HfSi3C3Sn (Cm)

HfSi3C3Sn was derived from GeSi3C3Sn (Cm; itself made from SiC by substitution) by replacing Ge by Hf.

How was it computed?
PBEsol: plane-wave DFT (VASP), gave the structure
PET-OMat-S: machine-learned potential, relaxed for itself

Computing times, on virtual CPUs of a shared server
Method | k-points | One run
PBEsol (VASP) | 11×7×11 | 2.9 min on 2 CPUs
rSCAN (VASP) | 11×7×11 | 6.2 min on 2 CPUs
PET-OMat-S | n/a | under 1 s on 1 CPU
One run is the wall time to compute the 8-atom cell from scratch, at fixed geometry with those k-points, plus any analysis of its bands, orbitals and charges, which differs between methods.

An atom moved by 0.9 Å as the cell relaxed, so its bonds may not be those that it was built with. The cell's proportions changed by 32% as it relaxed. The density of states is a broadened average over interpolated bands, and can be 20% or more from the value at the Fermi level itself. The formation energy's elemental references include diamond-cubic C.

Where are the atoms?
The crystal is monoclinic (Cm). Its primitive cell in JSON:
{"lattice_angstrom": [[0.0, 3.0792, 0.0], [-2.5718, 0.0, 4.6615], [4.6736, -1.5396, 5.417]], "species": ["C", "C", "C", "Si", "Si", "Si", "Hf", "Sn"], "fractional": [[0.5059, 0.204, 0.0119], [0.6442, 0.7047, 0.2884], [0.9454, 0.7572, 0.8908], [0.9427, 0.3977, 0.8854], [0.807, 0.9032, 0.614], [0.5069, 0.8361, 0.0137], [0.1454, 0.0121, 0.2908], [0.2525, 0.4351, 0.5051]]}

What does the calculation predict?
Formation energy (eV/atom): PBEsol gives 0.166, PET-OMat-S gives 0.200
Volume per atom (Å³): PBEsol gives 13.75, PET-OMat-S gives 14.71
Bulk modulus (GPa): PET-OMat-S gives 96
Density of states at E_F (states/eV per atom): PBEsol gives 0.26

It has no band gap in PBEsol.

What is known of its stability?
At 0 K, PET-OMat-S finds no imaginary vibration in a supercell of 64 atoms. In PBEsol it is unstable against its elements.